Relaxed structures: RuGeSi

Films of RuGeSi were cut with (001) or (100) faces. Each has the bulk's composition, and bare surfaces. Indices refer to the conventional cell of the ordered crystal (P4/nmm). On the tetragonal axes of the simpler crystal in which Si and Ge aren't told apart, (001) is of the type {001} and (100) is of the type {110}. The in-plane lattice was held at the bulk's, and all atoms relaxed.

RuGeSi (P4/nmm), relaxed in r2SCAN (our DFT code):
{"group": "P4/nmm", "origin": 2, "cell": {"a": 4.117, "c": 5.361}, "sites": [["Ge", "2c", 0.25, 0.25, 0.7016], ["Ru", "2a", 0.25, 0.75, 0], ["Si", "2c", 0.25, 0.25, 0.2555]]}

RuGeSi (P4/nmm), relaxed in r2SCAN-L (VASP):
{"group": "P4/nmm", "origin": 2, "cell": {"a": 4.14, "c": 5.382}, "sites": [["Ge", "2c", 0.25, 0.25, 0.6997], ["Ru", "2a", 0.25, 0.75, 0], ["Si", "2c", 0.25, 0.25, 0.2546]]}

RuGeSi (P4/nmm), relaxed in BLYP (SIESTA):
{"group": "P4/nmm", "origin": 2, "cell": {"a": 4.26, "c": 5.537}, "sites": [["Ge", "2c", 0.25, 0.25, 0.6977], ["Ru", "2a", 0.25, 0.75, 0], ["Si", "2c", 0.25, 0.25, 0.2481]]}

The (001) surface of RuGeSi (P4/nmm), 10.7 Å film, relaxed in r2SCAN (our DFT code):
12
Lattice="4.117 0 0 0 4.117 0 0 0 21.5738" pbc="T T F"
Ge 0 2.059 6.23
Si 2.059 0 6.83
Ru 0 0 8.193
Ru 2.059 2.059 8.193
Si 0 2.059 9.445
Ge 2.059 0 9.726
Ge 0 2.059 11.847
Si 2.059 0 12.128
Ru 0 0 13.381
Ru 2.059 2.059 13.381
Si 0 2.059 14.744
Ge 2.059 0 15.343

The (001) surface of RuGeSi (P4/nmm), 10.7 Å film, relaxed in PBEsol (our DFT code):
12
Lattice="4.0961 0 0 0 4.0961 0 0 0 21.5738" pbc="T T F"
Ge 0 2.048 6.241
Si 2.048 0 6.815
Ru 0 0 8.187
Ru 2.048 2.048 8.187
Si 0 2.048 9.445
Ge 2.048 0 9.73
Ge 0 2.048 11.844
Si 2.048 0 12.129
Ru 0 0 13.387
Ru 2.048 2.048 13.387
Si 0 2.048 14.759
Ge 2.048 0 15.333

The (001) surface of RuGeSi (P4/nmm), 10.7 Å film, relaxed in r2SCAN-L (VASP):
12
Lattice="4.1406 0 0 0 4.1406 0 0 0 21.5738" pbc="T T F"
Ge 0 2.07 6.206
Si 2.07 0 6.809
Ru 0 0 8.184
Ru 2.07 2.07 8.184
Si 0 2.07 9.442
Ge 2.07 0 9.724
Ge 0 2.07 11.85
Si 2.07 0 12.132
Ru 0 0 13.39
Ru 2.07 2.07 13.39
Si 0 2.07 14.765
Ge 2.07 0 15.368

The (001) surface of RuGeSi (P4/nmm), 10.7 Å film, relaxed in BLYP (SIESTA):
12
Lattice="4.2598 0 0 0 4.2598 0 0 0 21.5738" pbc="T T F"
Ge 0 2.13 6.083
Si 2.13 0 6.726
Ru 0 0 8.126
Ru 2.13 2.13 8.126
Si 0 2.13 9.373
Ge 2.13 0 9.724
Ge 0 2.13 11.85
Si 2.13 0 12.2
Ru 0 0 13.448
Ru 2.13 2.13 13.448
Si 0 2.13 14.847
Ge 2.13 0 15.491

The (100) surface of RuGeSi (P4/nmm), 10.2 Å film, relaxed in r2SCAN (our DFT code):
15
Lattice="4.117 0 0 0 5.3613 0 0 0 21.1899" pbc="T T F"
Ge 0 3.904 6.171
Si 0 1.21 6.329
Ru 2.059 5.313 6.598
Ge 2.059 1.588 8.442
Si 2.059 4.001 8.5
Ru 0 0.102 8.615
Si 0 1.389 10.595
Ge 0 3.791 10.595
Ru 2.059 5.238 10.595
Ru 0 0.102 12.575
Ge 2.059 1.588 12.748
Si 2.059 4.001 12.69
Ru 2.059 5.313 14.592
Si 0 1.21 14.861
Ge 0 3.904 15.019

The (100) surface of RuGeSi (P4/nmm), 10.2 Å film, relaxed in PBEsol (our DFT code):
15
Lattice="4.0961 0 0 0 5.3649 0 0 0 21.1899" pbc="T T F"
Ge 0 3.889 6.245
Si 0 1.233 6.366
Ru 2.048 5.327 6.616
Ge 2.048 1.592 8.461
Si 2.048 3.998 8.51
Ru 0 0.092 8.622
Si 0 1.392 10.595
Ge 0 3.785 10.595
Ru 2.048 5.247 10.595
Ru 0 0.092 12.568
Ge 2.048 1.592 12.729
Si 2.048 3.998 12.68
Ru 2.048 5.327 14.574
Si 0 1.233 14.824
Ge 0 3.889 14.944

The (100) surface of RuGeSi (P4/nmm), 10.2 Å film, relaxed in BLYP (SIESTA):
15
Lattice="4.2598 0 0 0 5.5369 0 0 0 21.1899" pbc="T T F"
Ge 0 4.058 5.833
Si 0 1.172 6.103
Ru 2.13 5.466 6.473
Ge 2.13 1.662 8.337
Si 2.13 4.166 8.42
Ru 0 0.169 8.572
Si 0 1.43 10.595
Ge 0 3.913 10.595
Ru 2.13 5.324 10.595
Ru 0 0.169 12.618
Si 2.13 4.166 12.77
Ge 2.13 1.662 12.853
Ru 2.13 5.466 14.717
Si 0 1.172 15.086
Ge 0 4.058 15.357
